RbFeGeO4 (Pnma)

The starting structure is that of CsAlSiO4 (Pnma), with Al replaced by Fe, Cs replaced by Rb, and Si replaced by Ge.

VASP relaxed the atoms and the lattice in PBE+U, with PBE PAW potentials (O, Fe_pv, Ge_d, Rb_sv), a 520 eV cutoff, Gaussian smearing of 0.05 eV, U = 5.3 eV on Fe d and 3×4×2 k-points along the computed cell's own vectors. r2SCAN was run once at that geometry, with no U, from the same starting spins. The spins are collinear and spin–orbit coupling is left out, so no moment has an orbital part. An atom's moment is the part within a sphere round it, so the atoms' moments needn't add up to the cell's. In a test, such moments on V to Ni lay typically 0.2 to 0.4 μB from measured ordered moments. In a test, a search of spin orders like the one below ended with antiparallel spins for three in four known antiferromagnets, and with parallel ones for seven in eight ferromagnets.

Computing times, on virtual CPUs of a shared server
Method | k-points | Work | Runs | Total CPU time
PBE+U (VASP) | 3×4×2 | 1 cell of 28 atoms, relaxed | 10 | 6.2 h
r2SCAN (VASP) | 3×4×2 | 1 cell of 28 atoms, fixed geometry | 1 | 83 min
A total includes any relaxation, mostly from another method's geometry, and further runs for band edges, spin states, other properties or references, whose cells and meshes can differ.

A machine-learned potential finds that the relaxed structure, once disturbed, distorts and gains about 18 meV per atom or more. The atoms moved far, or the cell changed much in shape, as it relaxed. So its bonds may not be those of the starting structure. The PBE+U formation energy is against the pure elements, each relaxed by the same method but with no U on Fe. It includes the fitted corrections of Wang et al. (2021) that the Materials Project uses: −0.687 eV for each O and −2.256 eV for each Fe. In a test on known compounds, such values lay typically 0.05 eV per atom from measured enthalpies, and over 0.18 in one case of ten. It doesn't show whether the crystal is stable against other compounds.

The crystal is orthorhombic (Pnma). Its 28-atom cell in fractional coordinates:
a, b, c = 8.993, 5.83, 9.926 Å; α, β, γ = 90°, 90°, 90°
O 0.1825 0.75 0.2924
O 0.7797 0.505 0.4478
O 0.7797 0.995 0.4478
O 0.2797 0.995 0.0522
O 0.6825 0.75 0.2076
O 0.8175 0.25 0.7076
O 0.2203 0.495 0.5522
O 0.3175 0.25 0.7924
O 0.2203 0.005 0.5522
O 0.7203 0.005 0.9478
O 0.5014 0.25 0.561
O 0.2797 0.505 0.0522
O 0.7203 0.495 0.9478
O 0.4986 0.75 0.439
O 0.0014 0.25 0.939
O 0.9986 0.75 0.061
Fe 0.2951 0.75 0.452
Fe 0.7951 0.75 0.048
Fe 0.7049 0.25 0.548
Fe 0.2049 0.25 0.952
Ge 0.8151 0.25 0.8854
Ge 0.3151 0.25 0.6146
Ge 0.6849 0.75 0.3854
Ge 0.1849 0.75 0.1146
Rb 0.4641 0.75 0.8321
Rb 0.5359 0.25 0.1679
Rb 0.0359 0.25 0.3321
Rb 0.9641 0.75 0.6679

Spin moments in μB, in the same order of atoms:
PBE+U: 0.10 0.12 0.12 −0.12 −0.10 0.10 0.12 −0.10 0.12 −0.12 0.14 −0.12 −0.12 0.14 −0.14 −0.14 4.23 −4.23 4.23 −4.23 −0.03 0.03 0.03 −0.03 0.00 0.00 0.00 0.00
r2SCAN: 0.14 0.16 0.16 −0.16 −0.14 0.14 0.16 −0.14 0.16 −0.16 0.18 −0.16 −0.16 0.18 −0.18 −0.18 4.03 −4.03 4.03 −4.03 −0.03 0.03 0.03 −0.03 0.00 0.00 0.00 0.00

Property | Method and value
Net spin moment of the 28-atom cell | PBE+U gives 0.00 μB, r2SCAN gives 0.00 μB
Formation energy | PBE+U gives −1.993 eV/atom
Volume | PBE+U gives 18.58 Å³ per atom

In PBE+U the state given has antiparallel spins that cancel, and a gap at the computed k-points. Its spins started with sizes of 5 μB on Fe. The crystal was first relaxed from a start with parallel spins, and two other patterns of signs were then tried at that geometry. The lower lay 11 meV per atom of Fe below the first state, so it was relaxed in its turn and is the one given. The first had parallel spins, with a net moment of 20.00 μB for this cell. An order that wasn't tried may lie lower. The relaxation kept the symmetry of the atoms and their starting spins. Any distortions of under 0.02 Å were then averaged out.